Relaxed structures: MgCdHgTe3

Superlattices of MgCdHgTe3 and MgZnHgTe3 were built with (010) interfaces. Each has n planes of Cd and then n of Zn, and n was varied. Indices refer to the conventional cell of the ordered crystal (Imm2). On the tetragonal axes of the simpler crystal in which Mg and Cd aren't told apart, (010) is of the type {100}. Each stands free: its atoms and lattice relaxed, so the two kinds of layer share one in-plane lattice. The two pure crystals are given unstrained, in the same structure.

Mg2ZnCdHg2Te6 (Pmm2), 1 + 1 superlattice, relaxed in PBEsol (VASP):
{"group": "Pmm2", "cell": {"a": 4.537, "b": 4.547, "c": 19.179}, "sites": [["Cd", "1d", 0.5, 0.5, 0.5009], ["Hg", "1a", 0, 0, 0.3288], ["Hg", "1d", 0.5, 0.5, 0.8411], ["Mg", "1a", 0, 0, 0.6709], ["Mg", "1d", 0.5, 0.5, 0.1587], ["Te", "1b", 0, 0.5, 0.074], ["Te", "1b", 0, 0.5, 0.415], ["Te", "1b", 0, 0.5, 0.754], ["Te", "1c", 0.5, 0, 0.2418], ["Te", "1c", 0.5, 0, 0.5869], ["Te", "1c", 0.5, 0, 0.9274], ["Zn", "1a", 0, 0, 0.0005]]}

Mg2ZnCdHg2Te6 (Pmn21), 2 + 2 superlattice, relaxed in PBEsol (VASP):
{"group": "Pmn2_1", "cell": {"a": 4.54, "b": 9.14, "c": 19.064}, "sites": [["Cd", "2a", 0, 0.1227, 0.0014], ["Hg", "2a", 0, 0.1319, 0.3327], ["Hg", "2a", 0, 0.6174, 0.3378], ["Mg", "2a", 0, 0.13, 0.6668], ["Mg", "2a", 0, 0.6198, 0.6628], ["Te", "2a", 0, 0.3714, 0.4261], ["Te", "2a", 0, 0.3785, 0.7505], ["Te", "2a", 0, 0.3868, 0.0784], ["Te", "2a", 0, 0.8634, 0.082], ["Te", "2a", 0, 0.8717, 0.7447], ["Te", "2a", 0, 0.8776, 0.4162], ["Zn", "2a", 0, 0.6276, 0.0008]]}

MgZnHgTe3 (Imm2), relaxed in r2SCAN (VASP):
{"group": "Imm2", "cell": {"a": 4.505, "b": 4.521, "c": 19.168}, "sites": [["Hg", "2b", 0, 0.5, 0.663], ["Mg", "2b", 0, 0.5, 0.3372], ["Te", "2a", 0, 0, 0.253], ["Te", "2a", 0, 0, 0.5744], ["Te", "2a", 0, 0, 0.9233], ["Zn", "2b", 0, 0.5, 0.9992]]}
